Computed properties of CsSe3Cl (R3m)

This crystal was modelled from CsO3Cl (R3m) by replacing O by Se.

PBEsol: plane-wave DFT (VASP), gave the structure
HSE06@PBE: hybrid DFT (GPAW), at the PBEsol geometry
MACE-MPA-0: machine-learned potential, relaxed for itself

Computing times, on virtual CPUs of a shared Intel Xeon server
Method | k-points | One run
PBEsol (VASP) | 6×6×6 | not given
HSE06@PBE (GPAW) | 3×3×3 | 88 s on 2 CPUs
MACE-MPA-0 | n/a | under 1 s on 1 CPU
One run is the wall time to compute the 5-atom cell from scratch, at fixed geometry with those k-points, plus any analysis of its bands, orbitals and charges, which differs between methods.

An atom moved by 2.2 Å as the cell relaxed, so its bonds may not be those that it was built with. The cell's proportions changed by 43% as it relaxed. A machine-learned potential finds that this structure, once disturbed, distorts and gains at least 151 meV per atom.

The crystal is trigonal (R3m). Its primitive cell in POSCAR format:
CsSe3Cl
1.0
3.6432 2.1034 4.5509
-3.6432 2.1034 4.5509
0 -4.2068 4.5509
Se Cl Cs
3 1 1
Direct
0.3667 0.3667 0.0347
0.0347 0.3667 0.3667
0.3667 0.0347 0.3667
0.5593 0.5593 0.5593
0.7965 0.7965 0.7965

Band gap (eV): PBEsol gives 1.11, HSE06@PBE gives 2.13
Formation energy (eV/atom): PBEsol gives −0.429, MACE-MPA-0 gives −0.481
Volume per atom (Å³): PBEsol gives 41.85, MACE-MPA-0 gives 44.86
Harmonic-mean electron mass (m_e): PBEsol gives 2.409
Highest TO phonon at Γ (cm⁻¹): PBEsol gives 297, MACE-MPA-0 gives 286

In PBEsol the gap is direct; the valence edge is mainly Se p; the conduction edge is mainly Se p. LDA in the program Quantum ESPRESSO has no result, as it relaxes the crystal to another structure. SCAN in the program VASP has no result, as its relaxation didn't settle in 14 steps.

At 0 K, PBEsol finds it unstable, with imaginary vibration at the zone centre (down to 55i cm⁻¹).